Crystal record: Hf5MoCo4 (P4/mmm)

Hf5MoCo4 was derived from Hf5MoRu4 (P4/mmm) by replacing Ru by Co.

Method
The DFT code relaxed the cell in r2SCAN, with the DFT code's soft PAW datasets, plane waves to 500 eV, Gaussian smearing of 0.1 eV. A copy was also relaxed with PBEsol.

Computing times, on virtual CPUs of a shared AMD EPYC server
Method | k-points | One run
r2SCAN | 10×10×2 | 88 s on 2 CPUs
PBEsol | 10×10×2 | 1.9 min on 1 CPU
r2SCAN (second run) | 10×10×2 | 90 s on 1 CPU
One run is the wall time to compute the 10-atom cell from scratch, at fixed geometry with those k-points, plus any analysis of its bands, orbitals and charges, which differs between methods.

r2SCAN tends to overstate a metal's moments. The spins were started parallel, and another order may lie lower.

Structure
The crystal is tetragonal (P4/mmm). Its primitive cell in JSON:
{"lattice_angstrom": [[3.1959, 0.0, 0.0], [0.0, 3.1959, 0.0], [0.0, 0.0, 16.0279]], "species": ["Mo", "Co", "Co", "Co", "Co", "Hf", "Hf", "Hf", "Hf", "Hf"], "fractional": [[0.5, 0.5, 0.5], [0.5, 0.5, 0.0978], [0.5, 0.5, 0.9022], [0.5, 0.5, 0.2924], [0.5, 0.5, 0.7076], [0.0, 0.0, 0.0], [0.0, 0.0, 0.1969], [0.0, 0.0, 0.8031], [0.0, 0.0, 0.395], [0.0, 0.0, 0.605]]}

Stability
At 0 K, the machine-learned potential SevenNet-l3i5 finds no imaginary vibration in a supercell of 40 atoms.

Properties
Property | Method and value
Formation energy (eV/atom) | r2SCAN gives −0.328, PBEsol gives −0.312
Spin moment per atom (μB) | r2SCAN gives 0.33, PBEsol gives 0.15
Volume per atom (Å³) | r2SCAN gives 16.37, PBEsol gives 15.63
Bulk modulus (GPa) | r2SCAN gives 154

It has no band gap in r2SCAN, and the states at the Fermi level are mainly Hf d and Mo d. The hybrid HSE06 in a DFT program has no result, as its electronic state failed the program's own checks. The hybrid HISS in a DFT program has no result, as its electronic state failed the program's own checks.